Relaxed structures: HfN

In HfN at 10 GPa, every Hf atom was replaced by Ti or Zr. Each began in the structure of HfN, and the atoms and the lattice relaxed at 10 GPa within its symmetry.

TiN (Fm-3m), at 10 GPa, relaxed in PBE (VASP):
{"group": "Fm-3m", "cell": {"a": 4.202}, "sites": [["N", "4b", 0, 0, 0.5], ["Ti", "4a", 0, 0, 0]]}

ZrN (Fm-3m), at 10 GPa, relaxed in PBE (VASP):
{"group": "Fm-3m", "cell": {"a": 4.54}, "sites": [["N", "4b", 0, 0, 0.5], ["Zr", "4a", 0, 0, 0]]}
